Relaxed structures: WMoP2Br2

In WMoP2Br2, every P atom was replaced by N or Bi. Each began in the structure of WMoP2Br2, and the atoms and the lattice relaxed within its symmetry.

WMoN2Br2 (P-6m2), unstable to distortion according to a learned potential, relaxed in rev-vdW-DF2 (VASP):
{"group": "P-6m2", "cell": {"a": 3.059, "c": 11.052}, "sites": [["Br", "2h", "1/3", "2/3", 0.3248], ["Mo", "1b", 0, 0, 0.5], ["N", "2g", 0, 0, 0.1024], ["W", "1c", "1/3", "2/3", 0]]}
